Relaxed structures: PdTe2

The outermost plane of Te on both faces of a (10-10) film of PdTe2 was replaced by S or Se. The film has 9 atoms in its cell. They relaxed, at the in-plane lattice that an earlier step gave it.

A (10-10) film of PdTe2, about 10 Å thick, relaxed in PBEsol (Quantum ESPRESSO):
9
Lattice="4.0389 0 0 0 5.0742 0 0 0 22.3276" pbc="T T F"
Te 0 1.453 6.596
Pd 2.019 0.083 7.654
Te 0 3.667 8.494
Te 2.019 1.403 10.172
Pd 0 0 11.164
Te 2.019 3.671 12.155
Te 0 1.407 13.833
Pd 2.019 4.991 14.674
Te 0 3.621 15.732

A (10-10) film of PdTe2, about 10 Å thick, with S for the outermost Te, relaxed in PBEsol (Quantum ESPRESSO):
9
Lattice="4.0389 0 0 0 5.0742 0 0 0 22.0957" pbc="T T F"
S 0 1.387 6.946
Pd 2.019 0.128 7.537
Te 0 3.623 8.27
Te 2.019 1.428 10.072
Pd 0 0 11.048
Te 2.019 3.646 12.023
Te 0 1.451 13.826
Pd 2.019 4.946 14.559
S 0 3.688 15.15

A (10-10) film of PdTe2, about 10 Å thick, with Se for the outermost Te, relaxed in PBEsol (Quantum ESPRESSO):
9
Lattice="4.0389 0 0 0 5.0742 0 0 0 22.0957" pbc="T T F"
Se 0 1.401 6.735
Pd 2.019 0.094 7.558
Te 0 3.634 8.327
Te 2.019 1.413 10.065
Pd 0 0 11.048
Te 2.019 3.661 12.031
Te 0 1.44 13.768
Pd 2.019 4.98 14.538
Se 0 3.673 15.361
